Crystal record: Ga3Al3Sb3Bi2As (Cm)

This crystal was derived from GaAlSbBi (R3m; itself made from GaSb by substitution) by replacing 33.3% of the Bi by As in an ordered pattern.

How was it computed?
We optimised the atoms and lattice with plane-wave PBE in VASP, keeping the symmetry. We then ran r2SCAN+D3(BJ) (VASP) on the result. For comparison we relaxed it with the machine-learned potential PET-MAD-S 1.6.

Computing times, on virtual CPUs of a shared server
Method | k-points | One run
PBE (VASP) | 4×4×4 | 4 min on 2 CPUs
r2SCAN+D3(BJ) (VASP) | 4×4×4 | 4.9 min on 4 CPUs
HSE06 (VASP) | 2×2×2 | 7.8 min on 2 CPUs
PET-MAD-S 1.6 | n/a | under 1 s on 1 CPU
One run is the wall time to compute the 12-atom cell from scratch, at fixed geometry with those k-points, plus any analysis of its bands, orbitals and charges, which differs between methods.

Spin-orbit coupling is left out of the properties listed below, though the crystal holds Bi.

Where are the atoms?
The crystal is monoclinic (Cm). Its primitive cell in POSCAR format:
Ga3Al3Sb3Bi2As
1.0
-6.5809 3.7995 -0.0018
6.5848 3.8062 0.0009
2.1922 -1.2656 -7.1668
Al Ga Sb As Bi
3 3 3 1 2
Direct
0.3563 0.6667 0.0035
0.6701 0.3608 0.0013
0.976 0.9726 0.0013
0.5021 0.0012 0.5063
0.8279 0.6667 0.484
0.1676 0.3321 0.5063
0.2079 0.6667 0.6255
0.5451 0.3394 0.6251
0.8723 0.994 0.6251
0.7083 0.6667 0.1262
0.0399 0.3302 0.1228
0.3764 0.0031 0.1228

What does the calculation predict?
Band gap (eV): PBE gives 0.00, r2SCAN+D3(BJ) gives 0.27
Formation energy (eV/atom): PBE gives −0.122, PET-MAD-S 1.6 gives −0.201
Volume per atom (Å³): PBE gives 29.90, PET-MAD-S 1.6 gives 28.93
Bulk modulus (GPa): PET-MAD-S 1.6 gives 50

It has no band gap in PBE.

What is known of its stability?
At 0 K, PET-MAD-S 1.6 finds no imaginary vibration at the zone centre.